Relaxed structures: Pt2NiGe

In Pt2NiGe, every Ge atom was replaced by Si or Sn. Each began in the structure of Pt2NiGe, and the atoms and the lattice relaxed within its symmetry.

Pt2NiGe (Fmmm), relaxed in r2SCAN (VASP):
{"group": "Fmmm", "cell": {"a": 7.364, "b": 7.691, "c": 7.848}, "sites": [["Ge", "8i", 0, 0, 0.2663], ["Ni", "8h", 0, 0.1984, 0.5], ["Pt", "8f", 0.25, 0.25, 0.25], ["Pt", "8g", 0.1968, 0, 0]]}

Pt2NiSi (Fmmm), relaxed in PBEsol (VASP):
{"group": "Fmmm", "cell": {"a": 7.224, "b": 7.515, "c": 7.73}, "sites": [["Ni", "8h", 0, 0.1881, 0.5], ["Pt", "8f", 0.25, 0.25, 0.25], ["Pt", "8g", 0.192, 0, 0], ["Si", "8i", 0, 0, 0.2624]]}

Pt2NiSn (P4/mmm), relaxed in r2SCAN (VASP):
{"group": "P4/mmm", "cell": {"a": 3.945, "c": 3.906}, "sites": [["Ni", "1c", 0.5, 0.5, 0], ["Pt", "2e", 0, 0.5, 0.5], ["Sn", "1a", 0, 0, 0]]}

Pt2NiSi (Fmmm), held on the lattice of Pt2NiGe, relaxed in r2SCAN (VASP):
{"group": "Fmmm", "cell": {"a": 7.365, "b": 7.69, "c": 7.849}, "sites": [["Ni", "8h", 0, 0.1788, 0.5], ["Pt", "8f", 0.25, 0.25, 0.25], ["Pt", "8g", 0.1886, 0, 0], ["Si", "8i", 0, 0, 0.259]]}

Pt2NiSi (Fmmm), held on the lattice of Pt2NiGe, relaxed in PBEsol (VASP):
{"group": "Fmmm", "cell": {"a": 7.31, "b": 7.675, "c": 7.8}, "sites": [["Ni", "8h", 0, 0.185, 0.5], ["Pt", "8f", 0.25, 0.25, 0.25], ["Pt", "8g", 0.191, 0, 0], ["Si", "8i", 0, 0, 0.2613]]}
